Relaxed structures from a DFT study of Si on Li's site in LiTaO3 (R3c)

They can include metastable forms and reference structures, such as a clean host or a free molecule. Learned potentials proposed many of the starting structures, and made any amorphous part.

A periodic cell (Li15O48SiTa16, charge +3), relaxed in r2SCAN:
80
Lattice="5.1374 -8.8982 0 -5.1374 -8.8982 0 -5.1374 -2.9661 -9.201" pbc="T T T"
Li -7.656 -16.268 -9.179
Li -2.628 -16.292 -9.182
Li -5.116 -11.925 -9.188
Si 0.003 -11.864 -8.899
Ta -5.138 -14.83 -8.474
Ta -7.613 -10.362 -8.507
Ta -2.63 -10.313 -8.503
Ta -5.163 -6.021 -8.507
O -4.305 -19.615 -7.693
O -1.409 -11.719 -7.693
O -4.557 -4.262 -7.691
O -4.125 -16.15 -7.524
O -6.785 -15.04 -7.525
O -1.655 -15.043 -7.528
O -4.493 -13.289 -7.531
O -6.694 -11.71 -7.526
O -4.16 -10.598 -7.492
O -7.097 -8.893 -7.492
O -1.917 -8.836 -7.535
O -4.147 -7.204 -7.495
Li -5.13 -17.792 -6.939
Li -7.707 -13.347 -6.943
Li -2.569 -13.347 -6.939
Li -5.134 -8.896 -6.757
Ta -2.599 -16.307 -6.158
Ta -5.126 -11.9 -6.158
Ta -2.545 -7.391 -6.157
Ta 0.002 -11.866 -6.053
O -3.614 -17.643 -5.221
O -3.215 -14.792 -5.184
O -6.129 -13.184 -5.181
O -0.968 -13.225 -5.199
O -3.464 -12.105 -5.216
O -5.752 -10.334 -5.249
O -0.691 -10.345 -5.201
O -3.577 -8.715 -5.245
O -6.072 -7.636 -5.243
O -0.928 -7.614 -5.18
O -3.193 -5.841 -5.224
O -3.475 -3.123 -5.197
Li -5.136 -14.827 -4.608
Li -2.646 -10.376 -4.577
Li -7.658 -10.317 -4.579
Li -5.099 -5.998 -4.577
Ta -2.563 -13.381 -3.859
Ta -5.138 -8.898 -3.901
Ta -0.027 -8.886 -3.86
Ta -2.544 -4.431 -3.857
O -1.659 -18.008 -2.967
O -4.117 -10.227 -2.966
O -4.487 -7.349 -2.968
O -1.574 -14.695 -2.857
O -4.211 -13.572 -2.896
O 0.946 -13.567 -2.881
O -1.948 -11.831 -2.881
O 1.005 -10.192 -2.879
O -1.661 -9.085 -2.857
O 0.627 -7.363 -2.896
O -1.551 -5.756 -2.895
O -1.896 -2.91 -2.864
Li -2.59 -16.354 -2.369
Li -5.088 -11.861 -2.375
Li -2.588 -7.37 -2.378
Li 0.001 -11.864 -2.229
Ta 0.051 -14.845 -1.6
Ta -2.6 -10.419 -1.603
Ta 2.556 -10.335 -1.601
Ta 0.004 -5.933 -1.615
O 1.941 -8.792 -0.651
O -0.601 -13.344 -0.606
O -3.619 -11.722 -0.644
O 1.593 -11.645 -0.6
O -0.982 -10.595 -0.6
O -1.012 -7.294 -0.632
O -3.447 -6.171 -0.642
O 1.685 -6.127 -0.627
O -0.67 -4.371 -0.634
O -0.754 -16.402 -0.534
O -3.553 -8.938 -0.535
O -0.827 -1.357 -0.532

A periodic cell (Li15O48SiTa16, charge +1), relaxed in r2SCAN:
80
Lattice="5.1374 -8.8982 0 -5.1374 -8.8982 0 -5.1374 -2.9661 -9.201" pbc="T T T"
Li -2.659 -16.302 -9.174
Li -5.088 -11.896 -9.157
Si -9.945 -11.913 -9.067
Li -2.527 -7.428 -9.142
Ta -5.144 -14.815 -8.455
Ta -2.6 -10.36 -8.457
Ta -7.558 -10.325 -8.491
Ta -5.208 -6.071 -8.531
O -4.56 -4.294 -7.762
O -4.243 -19.606 -7.706
O -4.123 -16.151 -7.509
O -6.79 -15.025 -7.5
O -1.648 -15.031 -7.471
O -4.487 -13.273 -7.506
O -6.702 -11.685 -7.474
O -4.249 -10.558 -7.498
O -7.033 -8.835 -7.474
O -1.936 -8.828 -7.486
O -4.141 -7.256 -7.485
O -1.616 -11.653 -7.432
Li -5.14 -17.797 -6.938
Li -2.586 -13.339 -6.909
Li -2.583 -4.431 -6.902
Li -5.111 -8.891 -6.757
Ta -5.132 -11.852 -6.156
Ta -2.574 -7.414 -6.163
Ta -2.582 -16.314 -6.142
Ta -0.059 -11.868 -6.125
O -3.497 -3.177 -5.291
O -3.586 -17.659 -5.226
O -3.247 -14.778 -5.196
O -6.13 -13.185 -5.208
O -0.996 -13.223 -5.23
O -3.478 -12.055 -5.193
O -5.76 -10.323 -5.179
O -0.644 -10.326 -5.22
O -3.584 -8.711 -5.18
O -6.084 -7.622 -5.175
O -0.93 -7.614 -5.185
O -3.238 -5.856 -5.242
Li -2.6 -10.348 -4.588
Li -0.041 -5.93 -4.619
Li -2.556 -1.498 -4.569
Li 0.001 -14.853 -4.55
Ta -2.605 -13.374 -3.891
Ta -0.007 -8.885 -3.868
Ta -2.578 -4.452 -3.905
Ta -5.148 -8.888 -3.821
O -1.96 -2.896 -2.98
O -1.659 -17.994 -2.888
O -1.564 -14.647 -2.946
O -4.228 -13.53 -2.888
O 0.913 -13.512 -2.936
O -1.885 -11.835 -2.928
O -4.117 -10.206 -2.876
O 0.981 -10.222 -2.913
O -1.646 -9.109 -2.899
O 0.668 -7.369 -2.908
O -4.501 -7.337 -2.896
O -1.584 -5.774 -2.928
Li -2.592 -7.411 -2.314
Li -0.046 -2.918 -2.314
Li 0.039 -11.866 -2.224
Li 2.608 -7.406 -2.225
Ta -0.001 -14.769 -1.588
Ta -2.508 -10.498 -1.621
Ta 2.539 -10.396 -1.591
Ta 0.008 -5.947 -1.623
O -0.979 -1.933 -0.686
O -1.172 -15.87 -0.627
O -0.623 -13.217 -0.631
O -3.566 -11.736 -0.621
O 1.539 -11.698 -0.61
O -0.9 -10.568 -0.596
O 1.972 -8.85 -0.588
O -0.996 -7.304 -0.634
O -3.5 -6.167 -0.596
O 1.559 -6.114 -0.56
O -0.715 -4.497 -0.573
O -3.148 -8.934 -0.517

A periodic cell (Li15O48SiTa16, charge +3), relaxed in r2SCAN:
80
Lattice="5.1374 -8.8982 0 -5.1374 -8.8982 0 -5.1374 -2.9661 -9.201" pbc="T T T"
Li -5.155 -11.807 -9.179
Li -2.614 -7.456 -9.172
Li -7.643 -7.43 -9.18
Ta -5.134 -14.833 -8.49
Ta -2.525 -10.457 -8.466
Ta -7.799 -10.378 -8.465
Ta -5.092 -5.855 -8.464
Li -5.135 -8.893 -7.719
O -4.131 -16.125 -7.452
O -6.76 -15.057 -7.454
O -1.606 -15.005 -7.506
O -4.522 -13.32 -7.451
O -6.743 -11.682 -7.51
O -4.201 -10.614 -7.499
O -7.087 -8.851 -7.505
O -1.918 -8.901 -7.507
O -4.121 -7.231 -7.504
O -4.205 -19.419 -7.358
O -1.627 -11.732 -7.361
O -4.429 -4.439 -7.366
Li -7.654 -13.351 -6.876
Li -2.6 -13.382 -6.87
Li -0.015 -8.855 -6.864
Ta -2.581 -16.314 -6.219
Ta -5.132 -11.877 -6.226
Ta -0.003 -11.871 -6.221
Ta -2.559 -7.398 -6.222
O -3.528 -17.576 -5.153
O -3.195 -14.755 -5.214
O -6.172 -13.194 -5.216
O -3.567 -12.061 -5.151
O -0.913 -7.646 -5.202
O -3.19 -5.955 -5.152
O -0.995 -13.111 -5.066
O -5.88 -10.375 -5.132
O -0.574 -10.373 -5.07
O -3.497 -8.806 -5.141
O -6.042 -7.532 -5.134
O -3.56 -3.206 -5.059
Li 0.032 -14.711 -4.682
Li -2.477 -10.473 -4.704
Li 2.444 -10.408 -4.693
Li -5.134 -14.828 -4.647
Ta -5.133 -8.908 -4.178
Ta -2.619 -13.408 -3.881
Ta -0.032 -8.827 -3.878
Ta -2.489 -4.454 -3.886
Li 0.001 -11.859 -3.316
O 0.919 -13.657 -2.912
O -4.233 -13.547 -2.865
O -2.007 -11.758 -2.92
O 1.093 -10.177 -2.913
O 0.667 -7.349 -2.874
O -1.556 -5.79 -2.869
O -1.604 -14.658 -2.819
O -1.613 -9.07 -2.808
O -1.91 -2.96 -2.817
O -4.288 -10.06 -2.657
O -1.424 -17.953 -2.645
O -4.565 -7.594 -2.644
Li -5.12 -11.873 -2.291
Li -2.571 -7.391 -2.301
Li 2.557 -7.421 -2.303
Ta 0.015 -14.726 -1.592
Ta -2.491 -10.447 -1.591
Ta 2.473 -10.419 -1.591
Ta -0.003 -5.938 -1.566
Si -5.141 -8.894 -1.425
O -0.835 -16.44 -0.623
O -3.529 -11.687 -0.559
O -3.549 -8.859 -0.63
O 1.918 -8.897 -0.559
O -1.054 -7.223 -0.557
O -3.528 -6.113 -0.557
O -0.586 -4.375 -0.557
O -0.759 -1.4 -0.627
O -0.693 -13.356 -0.501
O 1.628 -11.72 -0.508
O -0.946 -10.533 -0.503
O 1.641 -6.199 -0.549

A periodic cell (Li37O114SiTa38, charge +3), relaxed in r2SCAN:
190
Lattice="7.706 10.3812 4.6005 12.8434 -1.483 -4.6005 -5.1374 11.8642 -4.6005" pbc="T T T"
Si 7.707 10.381 -8.926
O 8.299 9.087 -7.72
O 6.29 10.515 -7.721
O 8.53 11.541 -7.721
Li 5.14 8.896 -6.906
Li 10.272 8.899 -6.909
Li 7.705 13.344 -6.906
Ta 10.3 5.933 -6.156
Ta 2.56 10.356 -6.156
Ta 10.26 14.849 -6.156
Ta 7.707 10.38 -6.083
O 7.034 11.911 -5.25
O 12.21 2.944 -5.2
O 9.268 4.619 -5.22
O 6.786 5.715 -5.223
O 11.928 5.709 -5.211
O 4.495 7.467 -5.228
O 9.624 7.483 -5.245
O 6.72 9.033 -5.249
O 1.551 9.061 -5.209
O 11.838 9.056 -5.226
O -0.986 10.201 -5.199
O 4.239 10.17 -5.245
O 9.368 10.2 -5.25
O 1.937 11.911 -5.222
O 12.209 11.917 -5.224
O 4.128 13.511 -5.222
O 9.259 13.49 -5.244
O 6.789 14.62 -5.228
O 11.917 14.613 -5.221
O 9.644 16.373 -5.211
O 11.898 17.999 -5.197
Li 10.292 3 -4.574
Li 2.563 7.412 -4.56
Li 7.713 7.392 -4.557
Li 12.848 7.408 -4.56
Li 0.025 11.83 -4.578
Li 5.117 11.868 -4.556
Li 10.291 11.878 -4.556
Li 7.709 16.317 -4.56
Li 12.805 16.309 -4.576
Ta 10.205 0.06 -3.93
Ta 7.718 4.443 -3.88
Ta 12.853 4.435 -3.861
Ta -0.016 8.894 -3.861
Ta 5.109 8.885 -3.866
Ta 10.299 8.878 -3.866
Ta 2.559 13.338 -3.879
Ta -2.48 13.376 -3.93
Ta 7.709 13.376 -3.866
Ta 12.841 13.358 -3.879
Ta 15.394 17.704 -3.929
Ta 10.279 17.81 -3.861
O 8.673 -0.21 -2.91
O 5.775 1.528 -2.914
O 10.937 1.511 -2.938
O 3.579 3.138 -2.927
O 8.715 3.112 -2.928
O 13.862 3.107 -2.922
O 6.057 4.232 -2.906
O 11.195 4.225 -2.932
O 3.205 5.984 -2.915
O 8.35 5.973 -2.923
O 13.487 5.962 -2.906
O 0.987 7.584 -2.904
O 6.139 7.575 -2.932
O 11.284 7.565 -2.916
O -1.672 8.687 -2.924
O 3.478 8.69 -2.918
O 8.632 8.687 -2.941
O 13.765 8.682 -2.914
O 0.63 10.437 -2.932
O 5.776 10.427 -2.941
O 10.919 10.428 -2.934
O 16.042 10.43 -2.929
O -1.592 12.018 -2.935
O 3.566 12.027 -2.921
O 8.71 12.029 -2.94
O 13.855 12.027 -2.905
O 0.906 13.141 -2.929
O 6.059 13.141 -2.933
O 11.202 13.143 -2.923
O 16.338 13.135 -2.914
O -1.949 14.84 -2.911
O 3.206 14.883 -2.907
O 8.356 14.889 -2.918
O 13.496 14.889 -2.929
O 1.004 16.48 -2.912
O 6.148 16.477 -2.913
O 11.292 16.481 -2.93
O 16.394 16.513 -2.909
O 3.496 17.576 -2.928
O 8.643 17.598 -2.906
O 13.772 17.614 -2.938
O 10.927 19.35 -2.924
Li -0.002 5.92 -2.264
Li 5.135 5.935 -2.259
Li 10.277 5.921 -2.268
Li 15.42 5.934 -2.264
Li 2.559 10.381 -2.268
Li 7.706 10.379 -2.286
Li 12.839 10.375 -2.259
Li 5.142 14.827 -2.259
Li 10.281 14.835 -2.268
Li 7.698 19.283 -2.264
Li 7.698 1.482 -2.25
Li 0.005 14.834 -2.25
Li 15.414 14.821 -2.25
Ta 0.04 2.959 -1.616
Ta 5.15 2.987 -1.602
Ta 10.277 2.959 -1.579
Ta 2.564 7.401 -1.565
Ta 7.709 7.412 -1.588
Ta 12.857 7.414 -1.565
Ta 17.966 7.45 -1.616
Ta -0.005 11.863 -1.579
Ta 5.136 11.86 -1.588
Ta 10.275 11.865 -1.589
Ta 15.386 11.862 -1.601
Ta 2.583 16.289 -1.601
Ta 7.698 16.322 -1.565
Ta 12.848 16.317 -1.579
Ta 5.113 20.729 -1.617
O 4.09 1.582 -0.664
O 1.678 2.74 -0.651
O 17.339 8.982 -0.653
O 17.135 11.648 -0.665
O 1.896 17.912 -0.665
O 1.578 -0.033 -0.558
O 6.765 2.75 -0.612
O 4.496 4.48 -0.597
O 9.637 4.489 -0.621
O 1.552 6.081 -0.622
O 6.694 6.104 -0.615
O 11.846 6.094 -0.608
O 4.209 7.209 -0.598
O 9.353 7.197 -0.621
O 14.508 7.2 -0.624
O 1.927 8.941 -0.61
O 7.063 8.947 -0.646
O 12.202 8.938 -0.598
O 19.79 10.28 -0.559
O 4.128 10.547 -0.62
O 9.272 10.539 -0.644
O 14.424 10.551 -0.595
O 11.917 11.642 -0.616
O 1.64 11.656 -0.621
O 6.788 11.656 -0.645
O 4.51 13.397 -0.617
O 9.642 13.398 -0.622
O 14.786 13.381 -0.612
O 1.57 15.011 -0.611
O 6.71 14.995 -0.596
O 11.845 14.998 -0.619
O 4.201 16.112 -0.596
O 9.349 16.108 -0.609
O 7.061 17.862 -0.624
O 4.104 19.422 -0.65
O 1.753 20.895 -0.558
Li 7.699 4.45 0.024
Li 2.566 4.459 0.033
Li 5.143 8.91 0.01
Li 10.261 8.893 0.01
Li 15.404 8.888 0.033
Li 2.576 13.35 0.024
Li 7.716 13.334 0.01
Li 12.845 13.338 0.024
Li 5.15 17.791 0.033
Ta 5.144 5.939 0.735
Ta 10.275 5.913 0.704
Ta 2.552 10.388 0.704
Ta 7.706 10.38 0.683
Ta 12.832 10.381 0.735
Ta 5.141 14.818 0.735
Ta 10.289 14.839 0.704
O 8.709 9.048 1.635
O 6.051 10.178 1.634
O 8.358 11.917 1.633
O 3.496 5.712 1.693
O 5.809 7.47 1.723
O 10.89 7.47 1.704
O 3.593 9.079 1.706
O 13.854 9.07 1.695
O 11.176 10.194 1.724
O 6.132 13.479 1.726
O 8.635 14.593 1.704
O 5.767 16.361 1.692
Li 7.753 7.401 2.202
Li 5.101 11.826 2.205
Li 10.262 11.912 2.199

A periodic cell (Li15O48SiTa16, charge +3), relaxed in HSE06:
80
Lattice="5.1374 -8.8982 0 -5.1374 -8.8982 0 -5.1374 -2.9661 -9.201" pbc="T T T"
Li -7.654 -16.273 -9.191
Li -2.626 -16.29 -9.193
Li -5.119 -11.927 -9.199
Si 0.005 -11.864 -8.892
Ta -5.138 -14.83 -8.476
Ta -7.617 -10.363 -8.508
Ta -2.628 -10.317 -8.506
Ta -5.163 -6.017 -8.509
O -4.299 -19.62 -7.684
O -1.406 -11.711 -7.682
O -4.564 -4.259 -7.683
O -4.122 -16.132 -7.52
O -6.772 -15.052 -7.524
O -1.642 -15.052 -7.529
O -4.511 -13.293 -7.529
O -6.692 -11.693 -7.524
O -4.143 -10.61 -7.492
O -7.118 -8.9 -7.492
O -1.934 -8.841 -7.534
O -4.146 -7.182 -7.493
Li -7.7 -13.349 -6.951
Li -5.136 -17.787 -6.949
Li -2.573 -13.355 -6.949
Li -5.135 -8.899 -6.77
Ta -2.598 -16.308 -6.157
Ta -5.124 -11.899 -6.157
Ta -2.546 -7.392 -6.157
Ta 0.001 -11.866 -6.047
O -3.616 -17.624 -5.215
O -3.198 -14.796 -5.18
O -6.13 -13.167 -5.176
O -0.972 -13.209 -5.194
O -3.476 -12.116 -5.213
O -5.737 -10.336 -5.248
O -0.673 -10.346 -5.198
O -3.581 -8.7 -5.243
O -6.082 -7.648 -5.242
O -0.94 -7.624 -5.176
O -3.175 -5.846 -5.22
O -3.486 -3.136 -5.195
Li -5.135 -14.829 -4.618
Li -2.645 -10.379 -4.589
Li -7.659 -10.318 -4.592
Li -5.097 -6 -4.59
Ta -2.562 -13.384 -3.856
Ta -5.138 -8.899 -3.898
Ta -0.031 -8.887 -3.857
Ta -2.543 -4.429 -3.855
O -1.65 -18.015 -2.967
O -4.118 -10.215 -2.963
O -4.5 -7.353 -2.967
O -1.569 -14.681 -2.852
O -4.2 -13.583 -2.895
O 0.957 -13.581 -2.878
O -1.965 -11.832 -2.878
O 1.011 -10.176 -2.874
O -1.651 -9.095 -2.854
O 0.611 -7.365 -2.894
O -1.549 -5.741 -2.891
O -1.911 -2.912 -2.86
Li -2.593 -16.355 -2.386
Li -5.09 -11.866 -2.392
Li -2.588 -7.372 -2.394
Li 0 -11.867 -2.239
Ta 0.058 -14.85 -1.599
Ta -2.607 -10.424 -1.602
Ta 2.556 -10.327 -1.601
Ta 0.003 -5.934 -1.616
O -0.584 -13.352 -0.604
O -3.62 -11.711 -0.641
O 1.594 -11.626 -0.597
O -0.995 -10.604 -0.599
O 1.951 -8.794 -0.65
O -1.018 -7.279 -0.629
O -3.454 -6.177 -0.641
O 1.674 -6.139 -0.625
O -0.653 -4.372 -0.632
O -0.749 -16.403 -0.524
O -3.554 -8.941 -0.523
O -0.828 -1.348 -0.523

A periodic cell (Li15O48SiTa16, charge +1), relaxed in HSE06:
80
Lattice="5.1374 -8.8982 0 -5.1374 -8.8982 0 -5.1374 -2.9661 -9.201" pbc="T T T"
Li -2.662 -16.299 -9.191
Li -5.09 -11.9 -9.167
Li -2.525 -7.437 -9.154
Si -9.945 -11.905 -9.061
Ta -5.141 -14.816 -8.456
Ta -2.598 -10.37 -8.457
Ta -7.558 -10.324 -8.488
Ta -5.207 -6.069 -8.531
O -4.57 -4.293 -7.755
O -4.23 -19.612 -7.691
O -4.117 -16.136 -7.508
O -6.775 -15.034 -7.5
O -1.632 -15.039 -7.468
O -4.501 -13.277 -7.506
O -6.697 -11.664 -7.465
O -4.238 -10.567 -7.498
O -7.047 -8.839 -7.474
O -1.954 -8.835 -7.484
O -4.14 -7.237 -7.484
O -1.616 -11.639 -7.418
Li -5.146 -17.787 -6.943
Li -7.711 -13.33 -6.904
Li -2.588 -13.34 -6.919
Li -5.109 -8.892 -6.767
Ta -5.129 -11.851 -6.154
Ta -2.573 -7.415 -6.164
Ta -2.579 -16.313 -6.138
Ta -0.054 -11.869 -6.12
O -3.507 -3.19 -5.286
O -3.587 -17.639 -5.221
O -3.234 -14.779 -5.195
O -6.131 -13.167 -5.204
O -0.997 -13.21 -5.231
O -3.485 -12.063 -5.192
O -5.742 -10.325 -5.177
O -0.623 -10.33 -5.221
O -3.586 -8.695 -5.179
O -6.094 -7.63 -5.172
O -0.942 -7.623 -5.182
O -3.218 -5.862 -5.239
Li -2.597 -10.348 -4.602
Li -5.132 -5.955 -4.558
Li -0.044 -5.929 -4.629
Li -2.555 -1.499 -4.58
Ta -2.602 -13.375 -3.893
Ta -0.011 -8.889 -3.864
Ta -2.58 -4.452 -3.901
Ta -5.145 -8.89 -3.822
O -1.979 -2.896 -2.985
O -1.645 -18.004 -2.889
O -1.559 -14.631 -2.949
O -4.216 -13.541 -2.885
O 0.925 -13.525 -2.931
O -1.899 -11.836 -2.924
O -4.113 -10.189 -2.872
O 0.981 -10.208 -2.91
O -1.638 -9.119 -2.897
O 0.653 -7.373 -2.907
O -4.517 -7.344 -2.892
O -1.583 -5.758 -2.924
Li -2.595 -7.412 -2.325
Li -0.051 -2.918 -2.33
Li 0.042 -11.872 -2.234
Li 2.611 -7.41 -2.234
Ta -0.001 -14.774 -1.586
Ta -2.51 -10.501 -1.619
Ta 2.542 -10.394 -1.593
Ta 0.009 -5.949 -1.621
O -0.997 -1.962 -0.695
O -1.195 -15.843 -0.631
O -0.602 -13.222 -0.632
O -3.568 -11.721 -0.62
O 1.535 -11.677 -0.609
O -0.915 -10.577 -0.598
O 1.985 -8.856 -0.587
O -1.009 -7.294 -0.635
O -3.517 -6.18 -0.591
O 1.538 -6.13 -0.556
O -0.696 -4.505 -0.564
O -3.142 -8.942 -0.497

A periodic cell (Li15O48SiTa16, charge +2, net moment 1 μB), relaxed in HSE06:
80
Lattice="5.1374 -8.8982 0 -5.1374 -8.8982 0 -5.1374 -2.9661 -9.201" pbc="T T T"
Li -2.608 -16.308 -9.185
Li -5.119 -11.912 -9.195
Si 0.007 -11.86 -8.881
Ta -5.141 -14.827 -8.48
Ta -7.604 -10.389 -8.535
Ta -2.634 -10.314 -8.51
Ta -5.164 -6.024 -8.53
O -4.325 -19.611 -7.67
O -1.425 -11.713 -7.683
O -4.574 -4.248 -7.671
O -4.137 -16.133 -7.521
O -6.773 -15.048 -7.525
O -1.649 -15.048 -7.514
O -4.506 -13.293 -7.529
O -6.704 -11.714 -7.504
O -4.157 -10.602 -7.498
O -7.146 -8.904 -7.486
O -1.931 -8.844 -7.528
O -4.145 -7.193 -7.498
Li -5.129 -17.805 -6.956
Li -7.723 -13.356 -6.96
Li -2.558 -13.353 -6.937
Li -5.156 -8.901 -6.801
Ta -2.589 -16.313 -6.188
Ta -5.129 -11.901 -6.161
Ta -2.551 -7.396 -6.165
Ta 0.01 -11.855 -6.055
O -3.623 -17.621 -5.205
O -3.199 -14.8 -5.192
O -6.119 -13.174 -5.17
O -0.96 -13.202 -5.2
O -3.472 -12.106 -5.225
O -5.739 -10.341 -5.244
O -0.691 -10.348 -5.198
O -3.578 -8.703 -5.238
O -6.079 -7.655 -5.242
O -0.949 -7.62 -5.176
O -3.178 -5.844 -5.226
O -3.479 -3.13 -5.187
Li -5.122 -14.842 -4.599
Li -2.638 -10.388 -4.591
Li -7.667 -10.314 -4.598
Li -5.11 -5.99 -4.598
Ta -2.568 -13.401 -3.884
Ta -5.141 -8.897 -3.899
Ta -0.015 -8.886 -3.868
Ta -2.54 -4.428 -3.858
O -1.652 -18.008 -2.962
O -4.128 -10.212 -2.956
O -4.493 -7.355 -2.967
O -1.554 -14.685 -2.869
O -4.185 -13.565 -2.897
O 0.959 -13.578 -2.877
O -1.968 -11.817 -2.864
O 1.015 -10.189 -2.873
O 0.611 -7.39 -2.894
O -1.553 -5.739 -2.895
O -1.903 -2.91 -2.862
O -1.656 -9.079 -2.85
Li -2.602 -16.34 -2.386
Li -5.081 -11.876 -2.376
Li -2.58 -7.37 -2.405
Li -0.007 -11.873 -2.253
Ta 0.056 -14.851 -1.6
Ta -2.583 -10.431 -1.629
Ta 2.557 -10.333 -1.601
Ta 0.023 -5.91 -1.642
O -0.589 -13.35 -0.609
O -3.609 -11.69 -0.621
O 1.601 -11.634 -0.594
O -0.978 -10.599 -0.597
O 1.945 -8.81 -0.641
O -1.003 -7.268 -0.556
O -3.459 -6.173 -0.645
O 1.723 -6.154 -0.648
O -0.674 -4.339 -0.62
O -0.75 -16.403 -0.524
O -3.555 -8.925 -0.507
O -0.826 -1.34 -0.519
Li -2.529 -13.314 -0.021

A periodic cell (Li15O48SiTa16, charge +3), relaxed in DD-RSH-CAM:
80
Lattice="5.1374 -8.8982 0 -5.1374 -8.8982 0 -5.1374 -2.9661 -9.201" pbc="T T T"
Si 0.004 -11.865 -8.896
Ta -5.138 -14.83 -8.476
Ta -7.622 -10.365 -8.503
Ta -2.623 -10.32 -8.5
Ta -5.162 -6.013 -8.503
O -4.297 -19.634 -7.693
O -1.395 -11.7 -7.691
O -4.579 -4.256 -7.692
O -4.113 -16.114 -7.517
O -6.761 -15.068 -7.52
O -1.635 -15.066 -7.526
O -4.531 -13.295 -7.525
O -6.683 -11.679 -7.521
O -4.126 -10.632 -7.485
O -7.145 -8.903 -7.485
O -1.95 -8.84 -7.532
O -4.135 -7.157 -7.486
Li -5.139 -17.782 -6.961
Li -2.576 -13.36 -6.962
Li -7.694 -13.349 -6.963
Li -5.135 -8.899 -6.774
Ta -2.6 -16.309 -6.156
Ta -5.123 -11.9 -6.155
Ta -2.546 -7.39 -6.155
Ta 0.002 -11.865 -6.061
O -3.625 -17.605 -5.208
O -3.179 -14.797 -5.176
O -6.14 -13.151 -5.172
O -0.98 -13.188 -5.19
O -3.488 -12.133 -5.206
O -5.719 -10.336 -5.247
O -0.652 -10.349 -5.194
O -3.589 -8.684 -5.241
O -6.091 -7.663 -5.241
O -0.95 -7.639 -5.172
O -3.155 -5.848 -5.213
O -3.498 -3.152 -5.19
Li -5.135 -14.829 -4.629
Li -2.647 -10.38 -4.6
Li -7.66 -10.315 -4.602
Li -5.095 -6.001 -4.601
Ta -2.562 -13.387 -3.853
Ta -5.138 -8.899 -3.903
Ta -0.033 -8.886 -3.853
Ta -2.541 -4.427 -3.851
O -1.641 -18.027 -2.965
O -4.111 -10.202 -2.961
O -4.515 -7.354 -2.966
O -4.19 -13.602 -2.891
O 0.969 -13.6 -2.873
O -1.987 -11.832 -2.874
O 1.022 -10.156 -2.87
O -1.645 -9.109 -2.851
O 0.591 -7.364 -2.89
O -1.537 -5.724 -2.886
O -1.926 -2.911 -2.857
O -1.561 -14.668 -2.849
Li -2.598 -16.354 -2.407
Li -5.088 -11.871 -2.413
Li -2.584 -7.368 -2.415
Li 0 -11.867 -2.246
Ta 0.061 -14.851 -1.596
Ta -2.61 -10.426 -1.599
Ta 2.556 -10.324 -1.597
Ta 0.004 -5.934 -1.609
O 1.963 -8.792 -0.651
O -0.565 -13.356 -0.6
O -3.629 -11.702 -0.642
O 1.587 -11.608 -0.593
O -1.008 -10.619 -0.595
O -1.03 -7.263 -0.623
O -3.458 -6.19 -0.643
O 1.667 -6.158 -0.619
O -0.633 -4.37 -0.626
O -0.745 -16.399 -0.515
O -3.553 -8.946 -0.516
O -0.833 -1.348 -0.514
Li -2.514 -13.309 0.001
Li 2.512 -13.321 -0.002
Li 0.015 -8.963 -0.007

A periodic cell (Li15O48SiTa16, charge +1), relaxed in DD-RSH-CAM:
80
Lattice="5.1374 -8.8982 0 -5.1374 -8.8982 0 -5.1374 -2.9661 -9.201" pbc="T T T"
Li -7.658 -16.346 -9.164
Li -5.088 -11.904 -9.177
Si -9.906 -11.909 -9.044
Ta -5.139 -14.816 -8.455
Ta -2.585 -10.378 -8.455
Ta -7.551 -10.321 -8.488
Ta -5.209 -6.074 -8.535
O -4.588 -4.282 -7.769
O -4.224 -19.639 -7.699
O -4.106 -16.119 -7.509
O -6.765 -15.052 -7.496
O -1.621 -15.05 -7.461
O -4.517 -13.275 -7.505
O -6.683 -11.645 -7.461
O -4.222 -10.584 -7.496
O -7.066 -8.839 -7.468
O -1.969 -8.835 -7.481
O -4.129 -7.218 -7.482
O -1.612 -11.626 -7.401
Li -5.152 -17.774 -6.948
Li -7.698 -13.328 -6.907
Li -2.591 -13.338 -6.927
Li -5.101 -8.895 -6.777
Ta -5.128 -11.849 -6.153
Ta -2.57 -7.416 -6.164
Ta -2.58 -16.309 -6.135
Ta -0.061 -11.867 -6.118
O -3.52 -3.208 -5.283
O -3.596 -17.618 -5.215
O -3.22 -14.777 -5.192
O -6.14 -13.153 -5.207
O -1.01 -13.194 -5.222
O -3.494 -12.076 -5.186
O -5.724 -10.322 -5.176
O -0.605 -10.327 -5.212
O -3.597 -8.681 -5.18
O -6.101 -7.642 -5.171
O -0.95 -7.638 -5.18
O -3.201 -5.863 -5.238
Li -2.603 -10.346 -4.613
Li -5.133 -5.954 -4.565
Li -0.051 -5.93 -4.644
Li -2.554 -1.5 -4.586
Ta -2.607 -13.377 -3.889
Ta -0.01 -8.886 -3.858
Ta -2.58 -4.452 -3.901
Ta -5.146 -8.888 -3.82
O -1.547 -14.612 -2.954
O -2.001 -2.893 -2.992
O -1.64 -18.019 -2.89
O -4.21 -13.559 -2.88
O 0.935 -13.54 -2.928
O -1.923 -11.837 -2.915
O -4.104 -10.173 -2.873
O 0.988 -10.192 -2.906
O -1.633 -9.13 -2.893
O 0.633 -7.373 -2.901
O -4.53 -7.34 -2.893
O -1.571 -5.738 -2.922
Li -5.195 -11.812 -2.343
Li -2.595 -7.404 -2.344
Li -2.52 -16.309 -2.24
Li 0.046 -11.876 -2.24
Ta -0.003 -14.778 -1.583
Ta -2.515 -10.504 -1.617
Ta 2.55 -10.392 -1.59
Ta 0.015 -5.95 -1.619
O -1.012 -2 -0.705
O -1.221 -15.813 -0.641
O -0.577 -13.219 -0.631
O -3.58 -11.712 -0.621
O 1.52 -11.659 -0.61
O -0.927 -10.591 -0.594
O 2.004 -8.856 -0.582
O -1.027 -7.284 -0.641
O -3.526 -6.196 -0.587
O -0.677 -4.515 -0.552
O -3.138 -8.953 -0.475
O 1.522 -6.156 -0.548
Li 2.471 -13.326 -0.008
